Relaxed structures: AgNO2

In AgNO2, one N atom in 8 was replaced by C, Si or S. All runs used one cell of 32 atoms, in which the atoms and the lattice relaxed.

C substituting for N in AgNO2 (Imm2), 1 in 8, spin-polarized, relaxed in r2SCAN+D3(BJ):
{"group": "Fmm2", "cell": {"a": 12.659, "b": 12.824, "c": 10.259}, "sites": [["Ag", "4a", 0, 0, 0.4801], ["Ag", "4a", 0, 0, 0.9897], ["Ag", "8c", 0, 0.2399, 0.9777], ["Ag", "16e", 0.2481, 0.1261, 0.7244], ["C", "4a", 0, 0, 0.2009], ["N", "4a", 0, 0, 0.7077], ["N", "8c", 0, 0.2491, 0.1981], ["N", "16e", 0.2441, 0.1242, 0.4448], ["O", "8d", 0.0831, 0, 0.7737], ["O", "8d", 0.0885, 0, 0.2516], ["O", "16e", 0.0832, 0.248, 0.7637], ["O", "16e", 0.16, 0.1215, 0.5086], ["O", "16e", 0.1739, 0.1284, 0.0132]]}

C substituting for N in AgNO2 (Imm2), 1 in 8, spin-polarized, relaxed in rVV10:
{"group": "Fmm2", "cell": {"a": 12.861, "b": 13.082, "c": 10.358}, "sites": [["Ag", "4a", 0, 0, 0.4797], ["Ag", "4a", 0, 0, 0.9886], ["Ag", "8c", 0, 0.2374, 0.9785], ["Ag", "16e", 0.2481, 0.1261, 0.7253], ["C", "4a", 0, 0, 0.1999], ["N", "4a", 0, 0, 0.7063], ["N", "8c", 0, 0.2494, 0.1981], ["N", "16e", 0.2429, 0.1243, 0.4447], ["O", "8d", 0.083, 0, 0.7726], ["O", "8d", 0.088, 0, 0.2504], ["O", "16e", 0.083, 0.2473, 0.7641], ["O", "16e", 0.1586, 0.1212, 0.508], ["O", "16e", 0.1757, 0.1291, 0.0145]]}

Si substituting for N in AgNO2 (Imm2), 1 in 8, relaxed in r2SCAN+D3(BJ):
{"group": "Fmm2", "cell": {"a": 12.664, "b": 13.085, "c": 10.356}, "sites": [["Ag", "4a", 0, 0, 0.4373], ["Ag", "4a", 0, 0, 0.9284], ["Ag", "8c", 0, 0.2018, 0.0118], ["Ag", "16e", 0.2356, 0.1316, 0.2367], ["N", "4a", 0, 0, 0.66], ["N", "8c", 0, 0.2405, 0.725], ["N", "16e", 0.2245, 0.1356, 0.4515], ["O", "8d", 0.0833, 0, 0.7252], ["O", "8d", 0.1044, 0, 0.2404], ["O", "16e", 0.0831, 0.2277, 0.7878], ["O", "16e", 0.1368, 0.136, 0.5022], ["O", "16e", 0.1969, 0.1379, 0.0258], ["Si", "4a", 0, 0, 0.1539]]}

Si substituting for N in AgNO2 (Imm2), 1 in 8, relaxed in rVV10:
{"group": "Fmm2", "cell": {"a": 12.669, "b": 13.529, "c": 10.492}, "sites": [["Ag", "4a", 0, 0, 0.4499], ["Ag", "4a", 0, 0, 0.9415], ["Ag", "8c", 0, 0.2113, 0.9938], ["Ag", "16e", 0.2379, 0.1294, 0.2372], ["N", "4a", 0, 0, 0.6708], ["N", "8c", 0, 0.2427, 0.7115], ["N", "16e", 0.2287, 0.1356, 0.4522], ["O", "8d", 0.0844, 0, 0.7364], ["O", "8d", 0.1053, 0, 0.2523], ["O", "16e", 0.0842, 0.2331, 0.7759], ["O", "16e", 0.1404, 0.1335, 0.5047], ["O", "16e", 0.1911, 0.1379, 0.0262], ["Si", "4a", 0, 0, 0.1656]]}

S substituting for N in AgNO2 (Imm2), 1 in 8, spin-polarized, relaxed in r2SCAN+D3(BJ):
{"group": "Fmm2", "cell": {"a": 12.709, "b": 12.788, "c": 10.394}, "sites": [["Ag", "4a", 0, 0, 0.4737], ["Ag", "4a", 0, 0, 0.9542], ["Ag", "8c", 0, 0.2446, 0.4809], ["Ag", "16e", 0.2492, 0.129, 0.7277], ["N", "4a", 0, 0, 0.6848], ["N", "8c", 0, 0.2496, 0.2022], ["N", "16e", 0.2465, 0.1256, 0.9489], ["O", "8d", 0.0831, 0, 0.7495], ["O", "8d", 0.0966, 0, 0.273], ["O", "16e", 0.0828, 0.2487, 0.2677], ["O", "16e", 0.1622, 0.1231, 0.0107], ["O", "16e", 0.1723, 0.1289, 0.5171], ["S", "4a", 0, 0, 0.188]]}

S substituting for N in AgNO2 (Imm2), 1 in 8, spin-polarized, relaxed in rVV10:
{"group": "Fmm2", "cell": {"a": 12.873, "b": 13.056, "c": 10.506}, "sites": [["Ag", "4a", 0, 0, 0.4734], ["Ag", "4a", 0, 0, 0.952], ["Ag", "8c", 0, 0.2427, 0.4811], ["Ag", "16e", 0.2493, 0.1291, 0.7288], ["N", "4a", 0, 0, 0.6822], ["N", "8c", 0, 0.2486, 0.2017], ["N", "16e", 0.2447, 0.1255, 0.949], ["O", "8d", 0.0833, 0, 0.7471], ["O", "8d", 0.0967, 0, 0.274], ["O", "16e", 0.083, 0.2477, 0.2677], ["O", "16e", 0.16, 0.1219, 0.0103], ["O", "16e", 0.1744, 0.1301, 0.5185], ["S", "4a", 0, 0, 0.188]]}
